Relaxed structures: AlBP2

Biaxial strain was applied to AlBP2 in the (11-20) plane. Positive strain is tensile. Indices refer to the conventional cell of the ordered crystal (R3m). On the cubic axes of the simpler crystal in which B and Al aren't told apart, (11-20) is of the type {110}. The atoms and the rest of the lattice relaxed, so that the only stress is the imposed one.

AlBP2 (R3m), relaxed in PBE (SIESTA):
{"group": "R3m", "cell": {"a": 3.557, "c": 17.997}, "sites": [["Al", "3a", 0, 0, 0.9986], ["B", "3a", 0, 0, 0.4982], ["P", "3a", 0, 0, 0.3874], ["P", "3a", 0, 0, 0.8658]]}

AlBP2 (R3m), -0.5% biaxial strain in the (11-20) plane, relaxed in PBEsol (Quantum ESPRESSO):
{"group": "Cm", "cell": {"a": 6.038, "b": 3.512, "c": 6.251, "beta": 108.78}, "sites": [["Al", "2a", 0.0026, 0, 0.0058], ["B", "2a", 0.0014, 0.5, 0.5047], ["P", "2a", 0.1115, 0.5, 0.8356], ["P", "2a", 0.1345, 0, 0.4039]]}

AlBP2 (R3m), -0.5% biaxial strain in the (11-20) plane, relaxed in PBE (SIESTA):
{"group": "Cm", "cell": {"a": 6.13, "b": 3.566, "c": 6.309, "beta": 108.9}, "sites": [["Al", "2a", 0.0021, 0, 0.0043], ["B", "2a", 0.0015, 0.5, 0.505], ["P", "2a", 0.1123, 0.5, 0.8379], ["P", "2a", 0.1341, 0, 0.4027]]}

AlBP2 (R3m), -1% biaxial strain in the (11-20) plane, relaxed in PBEsol (Quantum ESPRESSO):
{"group": "Cm", "cell": {"a": 6.007, "b": 3.522, "c": 6.22, "beta": 108.78}, "sites": [["Al", "2a", 0.0034, 0, 0.0059], ["B", "2a", 0.0011, 0.5, 0.5042], ["P", "2a", 0.1112, 0.5, 0.8358], ["P", "2a", 0.1343, 0, 0.404]]}

AlBP2 (R3m), -1% biaxial strain in the (11-20) plane, relaxed in PBE (SIESTA):
{"group": "Cm", "cell": {"a": 6.099, "b": 3.575, "c": 6.278, "beta": 108.9}, "sites": [["Al", "2a", 0.0028, 0, 0.0044], ["B", "2a", 0.0012, 0.5, 0.5046], ["P", "2a", 0.112, 0.5, 0.8381], ["P", "2a", 0.134, 0, 0.4028]]}

AlBP2 (R3m), -1.5% biaxial strain in the (11-20) plane, relaxed in PBEsol (Quantum ESPRESSO):
{"group": "Cm", "cell": {"a": 5.977, "b": 3.533, "c": 6.188, "beta": 108.78}, "sites": [["Al", "2a", 0.0042, 0, 0.006], ["B", "2a", 0.0008, 0.5, 0.5038], ["P", "2a", 0.1109, 0.5, 0.8361], ["P", "2a", 0.1341, 0, 0.4042]]}

AlBP2 (R3m), -1.5% biaxial strain in the (11-20) plane, relaxed in PBE (SIESTA):
{"group": "Cm", "cell": {"a": 6.068, "b": 3.585, "c": 6.246, "beta": 108.9}, "sites": [["Al", "2a", 0.0036, 0, 0.0045], ["B", "2a", 0.0008, 0.5, 0.5042], ["P", "2a", 0.1117, 0.5, 0.8384], ["P", "2a", 0.1338, 0, 0.403]]}

AlBP2 (R3m), -1.5% biaxial strain in the (11-20) plane, other dimensions held, relaxed in PBEsol (Quantum ESPRESSO):
{"group": "Cm", "cell": {"a": 5.977, "b": 3.503, "c": 6.188, "beta": 108.78}, "sites": [["Al", "2a", 0.0036, 0, 0.0066], ["B", "2a", 0.0009, 0.5, 0.5036], ["P", "2a", 0.1111, 0.5, 0.8355], ["P", "2a", 0.1343, 0, 0.4043]]}

AlBP2 (R3m), -1.5% biaxial strain in the (11-20) plane, other dimensions held, relaxed in PBE (SIESTA):
{"group": "Cm", "cell": {"a": 6.068, "b": 3.557, "c": 6.246, "beta": 108.9}, "sites": [["Al", "2a", 0.0031, 0, 0.0051], ["B", "2a", 0.001, 0.5, 0.504], ["P", "2a", 0.1119, 0.5, 0.8379], ["P", "2a", 0.134, 0, 0.4031]]}
